Computed properties of SrLi2Se2 (I41/amd)

SrLi2Se2 was modelled from SrCu2O2 (I41/amd) by replacing Cu by Li, then replacing O by Se.

Method
Structure relaxed by HSE06 in the program VASP. Also run on that structure: G0W0@r2SCAN (VASP). Relaxed separately: r2SCAN (VASP).

Computing times, on virtual CPUs of a shared AMD EPYC server
Method | k-points | One run
HSE06 (VASP) | 3×3×3 | 8 min on 8 CPUs
r2SCAN (VASP) | 6×6×6 | 2.6 min on 8 CPUs
v2-sregTM (VASP) | 6×6×6 | 19 min on 2 CPUs
revPBE0 (VASP) | 3×3×3 | 2.3 min on 16 CPUs
G0W0@r2SCAN (VASP) | 3×3×3 | 1.8 h on 16 CPUs
evGW@r2SCAN (VASP) | 3×3×3 | 29 min on 16 CPUs
G0W0+BSE (VASP) | 5×5×5 | 87 min on 16 CPUs
One run is the wall time to compute the 10-atom cell from scratch, at fixed geometry with those k-points, plus any analysis of its bands, orbitals and charges, which differs between methods. Semilocal runs correct the energies, forces and stresses of HSE06 (VASP) for a coarse k-mesh, and a single run's time leaves them out. The time of a method with +BSE in its name includes its semilocal bands and screening, but not the run whose gap it borrows.

A machine-learned potential finds that this structure, once disturbed, distorts and gains at least 63 meV per atom. The G0W0@r2SCAN gap is rough, as its basis and k-mesh aren't fully converged. The HSE06 k-mesh is coarse, which can put its gap about 0.05 eV off.

Structure
The crystal is tetragonal (I41/amd). Its primitive cell in extended XYZ format, in Å:
10
Lattice="-3.1224 3.1224 6.5773 3.1224 -3.1224 6.5773 3.1224 3.1224 -6.5773" pbc="T T T"
Se 0 0 9.662
Se 3.122 0 0.203
Se 3.122 0 6.374
Se 0 0 3.492
Li 0 4.684 1.644
Li 1.561 3.122 4.933
Li 0 1.561 1.644
Li -1.561 3.122 4.933
Sr 3.122 0 3.289
Sr 0 0 6.577

Sr has 6 Se at 3.09 to 3.13 Å.

Properties
Property | HSE06 | G0W0@r2SCAN | r2SCAN
Band gap (eV) | 3.34 | 4.05 | 3.02
Formation energy (eV/atom) | −1.564 | n/a | −1.634
Volume per atom (Å³) | 25.65 | n/a | 25.72
Harmonic-mean electron mass (m_e) | n/a | n/a | 0.292
Harmonic-mean hole mass (m_e) | n/a | n/a | 0.60

In HSE06 the gap is direct; the valence edge is mainly Se p; the conduction edge is mainly Se s. evGW@r2SCAN tends to overestimate gaps. The self-consistent evGW@r2SCAN in the program VASP gives a band gap of 4.39 eV. Excitons were added by the Bethe-Salpeter equation (G0W0+BSE, in VASP), on r2SCAN bands moved rigidly to the gap of G0W0@r2SCAN. The equation's k-mesh and limited bands can put its refractive index 5% off, or 10% near the absorption edge. Too narrow a borrowed gap puts the excitons too low by as much, and an index too high. In G0W0+BSE, the mean refractive index at 589 nm is 2.30.

Stability
At 0 K, the machine-learned potential SevenNet-0+D3(BJ) finds it unstable, with imaginary vibration at the zone centre (down to 143i cm⁻¹).